Ta2Ti2VN5 (P-6m2)

This crystal was built from Ta2Nb2VN5 (P-6m2; itself made from NbN by substitution) by replacing Nb by Ti.

How was it computed?
r2SCAN: meta-GGA DFT (our DFT code), gave the structure
PBEsol: plane-wave DFT (our DFT code), relaxed for itself

Computing times, on virtual CPUs of a shared AMD EPYC server
Method | k-points | One run
r2SCAN (our DFT code) | 13×13×3 | 64 s on 1 CPU
PBEsol (our DFT code) | 13×13×3 | 38 s on 1 CPU
SCAN (VASP) | 13×13×3 | not given
HSE06 (our DFT code) | 12×12×3 | 32 s on 6 CPUs
HISS (our DFT code) | 12×12×3 | 38 s on 6 CPUs
PBEsol+DMFT (w2dynamics) | 18×18×4 | not given
One run is the wall time to compute the 10-atom cell from scratch, at fixed geometry with those k-points, plus any analysis of its bands, orbitals and charges, which differs between methods. DMFT's k-points and times are for primitive cells, which can have fewer atoms, and one run covers its bands and all the iterations of its loop.

The resistivity is only the part that phonons cause in a perfect, ordered crystal, by the Boltzmann equation with harmonic phonons and no thermal expansion. In tests, half of 74 compounds measured 1.1 to 2 times r2SCAN's value, or 1.2 to 2.1 times PBEsol's, in part from their defects. A quarter measured more, carbides often several times as much, and a few about a third less than was computed. Spin-orbit coupling is left out, and can matter with Ta: in tests with Ta, W, Re, Ir and Pt, leaving it out put the resistivity 4 to 36% low. The mean over directions is the inverse of the mean conductivity, and is near a polycrystal's value.

Where are the atoms?
data_Ta2Ti2VN5
_symmetry_space_group_name_H-M 'P-6m2'
_symmetry_Int_Tables_number 187
_cell_length_a 2.888
_cell_length_b 2.888
_cell_length_c 13.763
_cell_angle_alpha 90
_cell_angle_beta 90
_cell_angle_gamma 120
loop_
_atom_site_label
_atom_site_fract_x
_atom_site_fract_y
_atom_site_fract_z
N1 0.3333 0.6667 0.0944
N2 0.3333 0.6667 0.3022
N3 0.3333 0.6667 0.5
V1 0.6667 0.3333 0
Ti1 0.6667 0.3333 0.4035
Ta1 0.6667 0.3333 0.1997

What does the calculation predict?
Property | Method and value
Formation energy (eV/atom) | r2SCAN gives −1.410, PBEsol gives −1.415
Volume per atom (Å³) | r2SCAN gives 9.94, PBEsol gives 9.77
Resistivity from phonons at 300 K (mean over directions), in μΩ cm | r2SCAN gives 84.6, PBEsol gives 49.0
Bulk modulus (GPa) | PBEsol gives 319

It has no band gap in r2SCAN. It has none in HSE06 or HISS either. Dynamical mean-field theory (PBEsol+DMFT in w2dynamics; U = 4.6 eV and J = 0.57 eV on Ti d; U = 5.8 eV and J = 0.64 eV on V d; a static U of 6 eV on N p) describes the paramagnet at 600 K. Such results depend on U and J, and some true Mott insulators stay metals. The paramagnet is a Fermi liquid. It has a mass enhancement of 1.3 and no large unscreened d moment.

What is known of its stability?
At 0 K, r2SCAN finds no imaginary vibration in a supercell of 500 atoms.